Cd7HgTe8 (P3m1)

This crystal was modelled from Cd7HgS8 (P3m1; itself made from CdS by substitution) by replacing S by Te.

How was it computed?
r2SCAN: meta-GGA DFT (our DFT code), gave the structure
HSE06: hybrid DFT (our DFT code), at the r2SCAN geometry

Computing times, on virtual CPUs of a shared AMD EPYC server
Method | k-points | One run
r2SCAN (our DFT code) | 6×6×1 | 73 s on 2 CPUs
GLLB-SC (GPAW) | 6×6×1 | not given
TM (VASP) | 6×6×1 | not given
HSE06 (our DFT code) | 3×3×1 | 68 s on 2 CPUs
DD-PBE0 (our DFT code) | 3×3×1 | 80 s on 2 CPUs
One run is the wall time to compute the 16-atom cell from scratch, at fixed geometry with those k-points, plus any analysis of its bands, orbitals and charges, which differs between methods. One run of DD-PBE0 (our DFT code) leaves out the run for its permittivity.

Spin-orbit coupling is left out of the properties listed below, though the crystal holds Hg and Te. For the thermal conductivity, force constants were fitted to randomly displaced supercells, with k-meshes of their own, for the phonons' Boltzmann equation with three-phonon, four-phonon and isotope scattering. The crystal is perfect, ordered and at its 0 K volume, and conduction and scattering by electrons are left out. With r2SCAN or PBEsol, half of about 90 measured crystals came within a fifth and nine in ten within a factor of 2, not counting the softest and most anharmonic, for which no value is given. Heat that tunnels between modes is added, by Wigner's formula. A random alloy can conduct several times less than an ordered one, and tens of times less if its masses differ widely. A learned potential lacks long-range dipole forces, and is typically 10 to 25% from DFT.

Where are the atoms?
The crystal is trigonal (P3m1). Its primitive cell in extended XYZ format, in Å:
16
Lattice="4.6343 0 0 -2.3172 4.0135 0 0 0 30.3828" pbc="T T T"
Te 2.317 1.338 6.653
Te 0 2.676 2.857
Te 2.317 1.338 14.245
Te 0 2.676 10.449
Te 2.317 1.338 21.836
Te 0 2.676 18.041
Te 2.317 1.338 29.443
Te 0 2.676 25.651
Cd 2.317 1.338 3.809
Cd 0 2.676 0.013
Cd 2.317 1.338 11.401
Cd 0 2.676 7.605
Cd 2.317 1.338 18.99
Cd 0 2.676 15.197
Cd 2.317 1.338 26.596
Hg 0 2.676 22.802

What is known of its stability?
At 0 K, r2SCAN finds no imaginary vibration at the zone centre.

What does the calculation predict?
Method | Band gap (eV) | Formation energy (eV/atom) | Volume per atom (Å³) | Mean lattice thermal conductivity at 300 K (W/(m K))
r2SCAN | 0.75 | −0.517 | 35.32 | 2.08
HSE06 | 1.14 | n/a | n/a | n/a

In r2SCAN the gap is direct; the valence edge is mainly Te p; the conduction edge is mainly Cd s, Hg s and Te s. Local-orbital PBEsol in the program CP2K disagrees on the band gap, giving 0.22 eV. PBEsol in our DFT code disagrees on the band gap, giving 0.34 eV.